Trigonal Pb3ZnSeTe3 from first principles

Pb3ZnSeTe3 was derived from Cd3ZnSeTe3 (R3m; itself made from Cd4SeTe3 by substitution) by replacing Cd by Pb.

PBE: plane-wave DFT (VASP), gave the structure
PET-MAD-S 1.6: machine-learned potential, relaxed for itself

Computing times, on virtual CPUs of a shared server
Method | k-points | One run
PBE (VASP) | 7×7×7 | 4.7 min on 2 CPUs
PET-MAD-S 1.6 | n/a | under 1 s on 1 CPU
One run is the wall time to compute the 8-atom cell from scratch, at fixed geometry with those k-points, plus any analysis of its bands, orbitals and charges, which differs between methods.

The cell's proportions changed by 28% as it relaxed. A machine-learned potential finds that this structure, once disturbed, distorts and gains at least 107 meV per atom. Spin-orbit coupling is left out of the properties listed below, though the crystal holds Pb and Te. In PBE, the valence edge lies off the points of symmetry and was only roughly located, which at times puts the hole mass 10% or more off.

data_Pb3ZnSeTe3
_symmetry_space_group_name_H-M 'R3m'
_symmetry_Int_Tables_number 160
_cell_length_a 4.466
_cell_length_b 4.466
_cell_length_c 55.954
_cell_angle_alpha 90
_cell_angle_beta 90
_cell_angle_gamma 120
loop_
_atom_site_label
_atom_site_fract_x
_atom_site_fract_y
_atom_site_fract_z
Zn1 0 0 0.0044
Se1 0 0 0.0512
Pb1 0 0 0.7417
Pb2 0 0 0.5007
Pb3 0 0 0.2599
Te1 0 0 0.8043
Te2 0 0 0.5635
Te3 0 0 0.3243

Zn has 1 Se at 2.62 and 3 Te at 2.69 Å.

Band gap (eV): PBE gives 0.63
Formation energy (eV/atom): PBE gives −0.325, PET-MAD-S 1.6 gives −0.418
Volume per atom (Å³): PBE gives 40.27, PET-MAD-S 1.6 gives 39.50
Harmonic-mean electron mass (m_e): PBE gives 0.533
Harmonic-mean hole mass (m_e): PBE gives 0.55

In PBE the gap is indirect; the valence edge is mainly Te p.

At 0 K, PET-MAD-S 1.6 finds a vibration that is very soft or unstable.